Relaxed structures: In2GaAlP4

One point defect at a time was put into In2GaAlP4: P vacancy (next to 2 Ga and 2 In); Ga interstitial. The perfect cell has 32 atoms. Its lattice was held, and the atoms relaxed.

A neutral P vacancy (next to 2 Ga and 2 In) in In2GaAlP4 (Pmm2), 32-atom cell, spin-polarized, relaxed in PBEsol (VASP):
{"group": "Fmm2", "cell": {"a": 15.999, "b": 16.001, "c": 11.346}, "sites": [["Al", "16e", 0.1227, 0.2494, 0.8755], ["Ga", "8d", 0.124, 0, 0.8747], ["Ga", "8d", 0.1331, 0, 0.3759], ["In", "8c", 0, 0.0963, 0.6097], ["In", "8c", 0, 0.129, 0.1243], ["In", "16e", 0.2484, 0.1262, 0.6278], ["P", "4a", 0, 0, 0.9916], ["P", "8b", 0.25, 0.25, 0.4874], ["P", "8c", 0, 0.239, 0.4945], ["P", "8d", 0.2465, 0, 0.9939], ["P", "16e", 0.1206, 0.1235, 0.7585], ["P", "16e", 0.1244, 0.1247, 0.2628]]}

A neutral Ga interstitial in In2GaAlP4 (Pmm2), 32-atom cell, relaxed in PBEsol (VASP):
{"group": "Fmm2", "cell": {"a": 15.999, "b": 16.001, "c": 11.346}, "sites": [["Al", "4a", 0, 0, 0.4997], ["Al", "4a", 0, 0, 0.9994], ["Al", "8d", 0.245, 0, 0.997], ["Ga", "4a", 0, 0, 0.7504], ["Ga", "8b", 0.25, 0.25, 0.0006], ["Ga", "8c", 0, 0.2452, 0.5023], ["In", "16e", 0.124, 0.1244, 0.25], ["In", "16e", 0.1301, 0.13, 0.7502], ["P", "8c", 0, 0.1235, 0.3863], ["P", "8c", 0, 0.1302, 0.8877], ["P", "8d", 0.1233, 0, 0.1137], ["P", "8d", 0.1302, 0, 0.6118], ["P", "16e", 0.1253, 0.2484, 0.1133], ["P", "16e", 0.248, 0.1256, 0.387]]}
